Relaxed structures: RbCuC2

Films of RbCuC2 with (110) faces were cut to different thicknesses. Each has the bulk's composition, and bare surfaces. The in-plane lattice was held at the bulk's, and all atoms relaxed.

RbCuC2 (P4/mmm), relaxed in PBEsol (Quantum ESPRESSO):
{"group": "P4/mmm", "cell": {"a": 4.442, "c": 4.899}, "sites": [["C", "2h", 0.5, 0.5, 0.1282], ["Cu", "1d", 0.5, 0.5, 0.5], ["Rb", "1a", 0, 0, 0]]}

The (110) surface of RbCuC2 (P4/mmm), 6.3 Å film, relaxed in HSE06 (VASP):
8
Lattice="4.9609 0 0 0 6.4651 0 0 0 16.1542" pbc="T T F"
C 0.621 0 6.47
Cu 2.48 0 6.459
C 4.339 0 6.47
Rb 0 3.233 6.567
Rb 0 0 9.588
C 0.621 3.233 9.684
Cu 2.48 3.233 9.696
C 4.339 3.233 9.684

The (110) surface of RbCuC2 (P4/mmm), 6.3 Å film, relaxed in PBEsol (Quantum ESPRESSO):
8
Lattice="4.8987 0 0 0 6.2813 0 0 0 16.1542" pbc="T T F"
C 0.628 0 6.522
Cu 2.449 0 6.53
C 4.27 0 6.522
Rb 0 3.141 6.569
Rb 0 0 9.585
C 0.628 3.141 9.633
Cu 2.449 3.141 9.624
C 4.27 3.141 9.633

The (110) surface of RbCuC2 (P4/mmm), 6.3 Å film, relaxed in r2SCAN (VASP):
8
Lattice="4.9139 0 0 0 6.367 0 0 0 16.1542" pbc="T T F"
C 0.624 0 6.518
Cu 2.457 0 6.528
C 4.289 0 6.518
Rb 0 3.184 6.535
Rb 0 0 9.619
C 0.624 3.184 9.636
Cu 2.457 3.184 9.627
C 4.289 3.184 9.636

The (110) surface of RbCuC2 (P4/mmm), 9.5 Å film, relaxed in HSE06 (VASP):
12
Lattice="4.9609 0 0 0 6.4651 0 0 0 19.3085" pbc="T T F"
C 0.622 0 6.449
Cu 2.48 0 6.439
C 4.339 0 6.449
Rb 0 3.233 6.509
Rb 0 0 9.654
C 0.621 3.233 9.654
Cu 2.48 3.233 9.654
C 4.34 3.233 9.654
Rb 0 3.233 12.799
C 0.622 0 12.86
Cu 2.48 0 12.87
C 4.339 0 12.86

The (110) surface of RbCuC2 (P4/mmm), 9.5 Å film, relaxed in PBEsol (Quantum ESPRESSO):
12
Lattice="4.8987 0 0 0 6.2813 0 0 0 19.3085" pbc="T T F"
C 0.628 0 6.517
Cu 2.449 0 6.524
C 4.27 0 6.517
Rb 0 3.141 6.561
Rb 0 0 9.654
C 0.628 3.141 9.654
Cu 2.449 3.141 9.654
C 4.271 3.141 9.654
Rb 0 3.141 12.748
C 0.628 0 12.791
Cu 2.449 0 12.784
C 4.27 0 12.791

The (110) surface of RbCuC2 (P4/mmm), 9.5 Å film, relaxed in r2SCAN (VASP):
12
Lattice="4.9139 0 0 0 6.367 0 0 0 19.3085" pbc="T T F"
C 0.625 0 6.486
Cu 2.457 0 6.494
C 4.289 0 6.486
Rb 0 3.184 6.519
Rb 0 0 9.654
C 0.624 3.184 9.654
Cu 2.457 3.184 9.654
C 4.29 3.184 9.654
C 0.625 0 12.823
Cu 2.457 0 12.815
C 4.289 0 12.823
Rb 0 3.184 12.789

The (110) surface of RbCuC2 (P4/mmm), 12.6 Å film, relaxed in HSE06 (VASP):
16
Lattice="4.9609 0 0 0 6.4651 0 0 0 22.4627" pbc="T T F"
C 0.622 0 6.413
Cu 2.48 0 6.402
C 4.339 0 6.413
Rb 0 3.233 6.487
Rb 0 0 9.601
C 0.621 3.233 9.63
Cu 2.48 3.233 9.631
C 4.34 3.233 9.63
C 0.621 0 12.833
Cu 2.48 0 12.831
C 4.34 0 12.833
Rb 0 3.233 12.861
Rb 0 0 15.976
C 0.622 3.233 16.05
C 4.339 3.233 16.05
Cu 2.48 3.233 16.06

The (110) surface of RbCuC2 (P4/mmm), 12.6 Å film, relaxed in PBEsol (Quantum ESPRESSO):
16
Lattice="4.8987 0 0 0 6.2813 0 0 0 22.4627" pbc="T T F"
C 0.628 0 6.522
Cu 2.449 0 6.53
C 4.27 0 6.522
Rb 0 3.141 6.56
Rb 0 0 9.647
C 0.628 3.141 9.647
Cu 2.449 3.141 9.644
C 4.271 3.141 9.647
C 0.628 0 12.816
Cu 2.449 0 12.818
C 4.271 0 12.816
Rb 0 3.141 12.816
Rb 0 0 15.903
C 0.628 3.141 15.941
Cu 2.449 3.141 15.933
C 4.27 3.141 15.941

The (110) surface of RbCuC2 (P4/mmm), 12.6 Å film, relaxed in r2SCAN (VASP):
16
Lattice="4.9139 0 0 0 6.367 0 0 0 22.4627" pbc="T T F"
C 0.625 0 6.477
Cu 2.457 0 6.486
C 4.289 0 6.477
Rb 0 3.184 6.504
Rb 0 0 9.634
C 0.624 3.184 9.632
Cu 2.457 3.184 9.631
C 4.29 3.184 9.632
C 0.624 0 12.831
Cu 2.457 0 12.832
C 4.29 0 12.831
Rb 0 3.184 12.829
Rb 0 0 15.959
C 0.625 3.184 15.986
Cu 2.457 3.184 15.976
C 4.289 3.184 15.986
